Relaxed structures: Nb4InC3

The amount of Zr in Nb4InC3 was varied, by putting it in place of one Nb atom (6-fold site) in cells of 48 and 16 atoms. In each cell the atoms and the lattice relaxed.

Nb4InC3 (P63/mmc), relaxed in r2SCAN (VASP):
{"group": "P6_3/mmc", "cell": {"a": 3.18, "c": 25.011}, "sites": [["C", "2a", 0, 0, 0], ["C", "4f", "1/3", "2/3", 0.6056], ["In", "2c", "1/3", "2/3", 0.25], ["Nb", "4e", 0, 0, 0.1523], ["Nb", "4f", "1/3", "2/3", 0.0537]]}

Zr substituting for Nb (6-fold site) in Nb4InC3 (P63/mmc), 4.17% Zr, relaxed in PBEsol (GPAW):
{"group": "P31m", "cell": {"a": 5.439, "c": 24.775}, "sites": [["C", "1a", 0, 0, 0.6052], ["C", "1a", 0, 0, 0.8934], ["C", "2b", "1/3", "2/3", 0.6052], ["C", "2b", "1/3", "2/3", 0.8939], ["C", "3c", 0, 0.3333, 0.3952], ["C", "3c", 0, 0.3367, 0.1064], ["C", "3c", 0, 0.6611, 0.9985], ["C", "3c", 0, 0.6667, 0.5002], ["In", "1a", 0, 0, 0.2511], ["In", "2b", "1/3", "2/3", 0.2509], ["In", "3c", 0, 0.3334, 0.7494], ["Nb", "1a", 0, 0, 0.4468], ["Nb", "2b", "1/3", "2/3", 0.0537], ["Nb", "2b", "1/3", "2/3", 0.4468], ["Nb", "3c", 0, 0.3332, 0.9457], ["Nb", "3c", 0, 0.3333, 0.5536], ["Nb", "3c", 0, 0.6663, 0.8471], ["Nb", "3c", 0, 0.6666, 0.3487], ["Nb", "3c", 0, 0.6667, 0.6517], ["Nb", "3c", 0, 0.668, 0.1537], ["Zr", "1a", 0, 0, 0.0521]]}

Zr substituting for Nb (6-fold site) in Nb4InC3 (P63/mmc), 4.17% Zr, relaxed in r2SCAN (VASP):
{"group": "P31m", "cell": {"a": 5.514, "c": 25.075}, "sites": [["C", "1a", 0, 0, 0.6055], ["C", "1a", 0, 0, 0.8932], ["C", "2b", "1/3", "2/3", 0.6055], ["C", "2b", "1/3", "2/3", 0.8937], ["C", "3c", 0, 0.3333, 0.3949], ["C", "3c", 0, 0.3359, 0.1064], ["C", "3c", 0, 0.6621, 0.9986], ["C", "3c", 0, 0.6667, 0.5002], ["In", "1a", 0, 0, 0.251], ["In", "2b", "1/3", "2/3", 0.2508], ["In", "3c", 0, 0.3334, 0.7495], ["Nb", "1a", 0, 0, 0.4466], ["Nb", "2b", "1/3", "2/3", 0.0539], ["Nb", "2b", "1/3", "2/3", 0.4466], ["Nb", "3c", 0, 0.3334, 0.5537], ["Nb", "3c", 0, 0.3337, 0.9457], ["Nb", "3c", 0, 0.6663, 0.847], ["Nb", "3c", 0, 0.6666, 0.3483], ["Nb", "3c", 0, 0.6667, 0.652], ["Nb", "3c", 0, 0.6679, 0.1538], ["Zr", "1a", 0, 0, 0.052]]}

Zr substituting for Nb (6-fold site) in Nb4InC3 (P63/mmc), 12.5% Zr, relaxed in PBEsol (GPAW):
16
Lattice="3.1497 0 0 -1.5748 2.7277 0 0 0 24.8726" pbc="T T T"
C 0 0 0.112
Nb 0 1.818 1.395
C 1.575 0.909 2.689
Nb 0 0 3.854
In 0 1.818 6.259
Nb 0 0 8.675
C 1.575 0.909 9.824
Nb 0 1.818 11.102
C 0 0 12.422
Nb 1.575 0.909 13.743
C 0 1.818 15.02
Nb 0 0 16.169
In 1.575 0.909 18.585
Nb 0 0 20.974
C 0 1.818 22.154
Zr 1.575 0.909 23.568

Zr substituting for Nb (6-fold site) in Nb4InC3 (P63/mmc), 12.5% Zr, relaxed in r2SCAN (VASP):
16
Lattice="3.1922 0 0 -1.5961 2.7645 0 0 0 25.1514" pbc="T T T"
C 0 0 0.1
Nb 0 1.843 1.405
C 1.596 0.922 2.719
Nb 0 0 3.895
In 0 1.843 6.323
Nb 0 0 8.762
C 1.596 0.922 9.926
Nb 0 1.843 11.222
C 0 0 12.562
Nb 1.596 0.922 13.903
C 0 1.843 15.199
Nb 0 0 16.363
In 1.596 0.922 18.8
Nb 0 0 21.212
C 0 1.843 22.416
Zr 1.596 0.922 23.83
